Relaxed structures: Mn3Ga

In Mn3Ga, one Ga atom in 6 was replaced by V or W. All runs used one cell of 24 atoms, in which the atoms and the lattice relaxed.

V substituting for Ga in Mn3Ga (P63/mmc), 1 in 6, spin-polarized, not the ground state, relaxed in r2SCAN (doubtful):
{"group": "R32", "cell": {"a": 9.542, "c": 13.355}, "sites": [["Ga", "6c", 0, 0, 0.3347], ["Ga", "9e", 0, 0.3319, 0.5], ["Mn", "9d", 0, 0.4971, 0], ["Mn", "9e", 0, 0.835, 0.5], ["Mn", "18f", 0.0015, 0.8355, 0.8339], ["Mn", "18f", 0.002, 0.4989, 0.6675], ["V", "3a", 0, 0, 0]]}

V substituting for Ga in Mn3Ga (P63/mmc), 1 in 6, spin-polarized, not the ground state, relaxed in PBEsol (doubtful):
{"group": "R32", "cell": {"a": 8.826, "c": 12.301}, "sites": [["Ga", "6c", 0, 0, 0.334], ["Ga", "9e", 0, 0.334, 0.5], ["Mn", "9d", 0, 0.5031, 0], ["Mn", "9e", 0, 0.8266, 0.5], ["Mn", "18f", 0.0004, 0.828, 0.8322], ["Mn", "18f", 0.002, 0.5061, 0.6669], ["V", "3a", 0, 0, 0]]}

V substituting for Ga in Mn3Ga (P63/mmc), 1 in 6, spin-polarized, not the ground state, relaxed in r2SCAN+rVV10 (doubtful):
{"group": "R32", "cell": {"a": 9.473, "c": 13.289}, "sites": [["Ga", "6c", 0, 0, 0.3346], ["Ga", "9e", 0, 0.3319, 0.5], ["Mn", "9d", 0, 0.4971, 0], ["Mn", "9e", 0, 0.835, 0.5], ["Mn", "18f", 0.0014, 0.8354, 0.8338], ["Mn", "18f", 0.0019, 0.499, 0.6674], ["V", "3a", 0, 0, 0]]}

W substituting for Ga in Mn3Ga (P63/mmc), 1 in 6, spin-polarized, not the ground state, relaxed in r2SCAN (doubtful):
{"group": "R32", "cell": {"a": 9.493, "c": 13.342}, "sites": [["Ga", "6c", 0, 0, 0.1648], ["Ga", "9d", 0, 0.3318, 0], ["Mn", "9d", 0, 0.8342, 0], ["Mn", "9e", 0, 0.4962, 0.5], ["Mn", "18f", 0.0026, 0.8364, 0.3329], ["Mn", "18f", 0.0038, 0.5008, 0.1676], ["W", "3b", 0, 0, 0.5]]}

W substituting for Ga in Mn3Ga (P63/mmc), 1 in 6, spin-polarized, not the ground state, relaxed in PBEsol (doubtful):
{"group": "R32", "cell": {"a": 8.873, "c": 12.303}, "sites": [["Ga", "6c", 0, 0, 0.3339], ["Ga", "9e", 0, 0.3344, 0.5], ["Mn", "9d", 0, 0.5021, 0], ["Mn", "9e", 0, 0.8276, 0.5], ["Mn", "18f", 0, 0.8257, 0.1692], ["Mn", "18f", 0.0023, 0.5072, 0.3328], ["W", "3a", 0, 0, 0]]}

W substituting for Ga in Mn3Ga (P63/mmc), 1 in 6, spin-polarized, not the ground state, relaxed in r2SCAN+rVV10 (doubtful):
{"group": "R32", "cell": {"a": 9.42, "c": 13.268}, "sites": [["Ga", "6c", 0, 0, 0.3349], ["Ga", "9e", 0, 0.332, 0.5], ["Mn", "9d", 0, 0.4966, 0], ["Mn", "9e", 0, 0.8346, 0.5], ["Mn", "18f", 0.0022, 0.836, 0.8329], ["Mn", "18f", 0.0033, 0.5004, 0.6677], ["W", "3a", 0, 0, 0]]}
